Relaxed structures: Zr6RhSn

In Zr6RhSn, one Rh atom in 4 was replaced by Cu, Pt or Au. All runs used one cell of 32 atoms, in which the atoms and the lattice relaxed.

Zr6RhSn (Pm-3), relaxed in PBEsol:
{"group": "Pm-3", "cell": {"a": 5.455}, "sites": [["Rh", "1a", 0, 0, 0], ["Sn", "1b", 0.5, 0.5, 0.5], ["Zr", "6g", 0, 0.2424, 0.5]]}

Zr6RhSn (Pm-3), relaxed in r2SCAN+SOC:
{"group": "Pm-3", "cell": {"a": 5.522}, "sites": [["Rh", "1a", 0, 0, 0], ["Sn", "1b", 0.5, 0.5, 0.5], ["Zr", "6g", 0, 0.2413, 0.5]]}

Cu substituting for Rh in Zr6RhSn (Pm-3), 1 in 4, relaxed in r2SCAN:
{"group": "Im-3", "cell": {"a": 11.055}, "sites": [["Cu", "2a", 0, 0, 0], ["Rh", "6b", 0, 0, 0.5], ["Sn", "8c", 0.25, 0.25, 0.25], ["Zr", "24g", 0, 0.1201, 0.2534], ["Zr", "24g", 0, 0.3781, 0.2515]]}

Cu substituting for Rh in Zr6RhSn (Pm-3), 1 in 4, relaxed in PBEsol:
{"group": "Im-3", "cell": {"a": 10.918}, "sites": [["Cu", "2a", 0, 0, 0], ["Rh", "6b", 0, 0, 0.5], ["Sn", "8c", 0.25, 0.25, 0.25], ["Zr", "24g", 0, 0.1209, 0.2528], ["Zr", "24g", 0, 0.3779, 0.2509]]}

Cu substituting for Rh in Zr6RhSn (Pm-3), 1 in 4, relaxed in r2SCAN+SOC:
{"group": "Im-3", "cell": {"a": 11.053}, "sites": [["Cu", "2a", 0, 0, 0], ["Rh", "6b", 0, 0, 0.5], ["Sn", "8c", 0.25, 0.25, 0.25], ["Zr", "24g", 0, 0.1201, 0.2535], ["Zr", "24g", 0, 0.378, 0.2514]]}

Pt substituting for Rh in Zr6RhSn (Pm-3), 1 in 4, relaxed in r2SCAN:
{"group": "Im-3", "cell": {"a": 11.048}, "sites": [["Pt", "2a", 0, 0, 0], ["Rh", "6b", 0, 0, 0.5], ["Sn", "8c", 0.25, 0.25, 0.25], ["Zr", "24g", 0, 0.1206, 0.2508], ["Zr", "24g", 0, 0.379, 0.2494]]}

Pt substituting for Rh in Zr6RhSn (Pm-3), 1 in 4, relaxed in PBEsol:
{"group": "Im-3", "cell": {"a": 10.914}, "sites": [["Pt", "2a", 0, 0, 0], ["Rh", "6b", 0, 0, 0.5], ["Sn", "8c", 0.25, 0.25, 0.25], ["Zr", "24g", 0, 0.1211, 0.2507], ["Zr", "24g", 0, 0.3787, 0.2495]]}

Pt substituting for Rh in Zr6RhSn (Pm-3), 1 in 4, relaxed in r2SCAN+SOC:
{"group": "Im-3", "cell": {"a": 11.046}, "sites": [["Pt", "2a", 0, 0, 0], ["Rh", "6b", 0, 0, 0.5], ["Sn", "8c", 0.25, 0.25, 0.25], ["Zr", "24g", 0, 0.1205, 0.2506], ["Zr", "24g", 0, 0.3791, 0.2493]]}

Au substituting for Rh in Zr6RhSn (Pm-3), 1 in 4, relaxed in r2SCAN:
{"group": "Im-3", "cell": {"a": 11.068}, "sites": [["Au", "2a", 0, 0, 0], ["Rh", "6b", 0, 0, 0.5], ["Sn", "8c", 0.25, 0.25, 0.25], ["Zr", "24g", 0, 0.1206, 0.2543], ["Zr", "24g", 0, 0.3784, 0.2503]]}

Au substituting for Rh in Zr6RhSn (Pm-3), 1 in 4, relaxed in PBEsol:
{"group": "Im-3", "cell": {"a": 10.932}, "sites": [["Au", "2a", 0, 0, 0], ["Rh", "6b", 0, 0, 0.5], ["Sn", "8c", 0.25, 0.25, 0.25], ["Zr", "24g", 0, 0.1213, 0.2539], ["Zr", "24g", 0, 0.3782, 0.2499]]}

Au substituting for Rh in Zr6RhSn (Pm-3), 1 in 4, relaxed in r2SCAN+SOC:
{"group": "Im-3", "cell": {"a": 11.064}, "sites": [["Au", "2a", 0, 0, 0], ["Rh", "6b", 0, 0, 0.5], ["Sn", "8c", 0.25, 0.25, 0.25], ["Zr", "24g", 0, 0.1205, 0.2541], ["Zr", "24g", 0, 0.3784, 0.2502]]}
